Hexagonal KCdSb from first principles

This crystal was derived from KBeSb (P63/mmc) by replacing Be by Cd.

We optimised the atoms and lattice with plane-wave r2SCAN in VASP, keeping the symmetry. For comparison we relaxed it with the hybrid HSE06 (VASP), PBEsol (Quantum ESPRESSO) and the machine-learned potential PET-OMat-S.

Computing times, on virtual CPUs of a shared Intel Xeon server
Method | k-points | One run
r2SCAN (VASP) | 6×6×2 | not given
PBEsol (Quantum ESPRESSO) | 6×6×2 | 3.1 min on 1 CPU
mBJ (VASP) | 6×6×2 | not given
HSE06 (VASP) | 5×5×2 | not given
PET-OMat-S | n/a | under 1 s on 1 CPU
One run is the wall time to compute the 6-atom cell from scratch, at fixed geometry with those k-points, plus any analysis of its bands, orbitals and charges, which differs between methods. Semilocal runs correct the energies, forces and stresses of HSE06 (VASP) for a coarse k-mesh, and a single run's time leaves them out.

Spin-orbit coupling is left out of the properties listed below, though the crystal holds Sb. The HSE06 k-mesh is coarse, which can put its gap about 0.05 eV off.

{"space_group": "P63/mmc (No. 194)", "abc_angstrom": [4.83, 4.83, 10.264], "angles": [90, 90, 120], "sites": [["Cd", "2c", 0.3333, 0.6667, 0.25], ["K", "2a", 0, 0, 0], ["Sb", "2d", 0.6667, 0.3333, 0.25]]}

At 0 K, r2SCAN finds no imaginary vibration at the zone centre.

Property | r2SCAN | HSE06 | PBEsol | PET-OMat-S
Band gap (eV) | 0.52 | 0.73 | 0.13 | n/a
Formation energy (eV/atom) | −0.512 | −0.466 | −0.361 | −0.385
Volume per atom (Å³) | 34.56 | 35.21 | 33.31 | 36.51
Bulk modulus (GPa) | n/a | n/a | 24 | 20
Harmonic-mean electron mass (m_e) | 0.044 | n/a | n/a | n/a
Harmonic-mean hole mass (m_e) | 0.08 | n/a | n/a | n/a
Shear modulus (GPa) | n/a | n/a | 16 | 13
Debye temperature from elasticity (K) | n/a | n/a | 194 | 175
Highest TO phonon at Γ (cm⁻¹) | 167 | 168 | 170 | 157

In r2SCAN the gap is direct; the valence edge is mainly Sb p; the conduction edge is mainly Cd s and Sb s.

A sample of this composition has been made, with a cell that fits P4/nmm (Guo et al., 2024).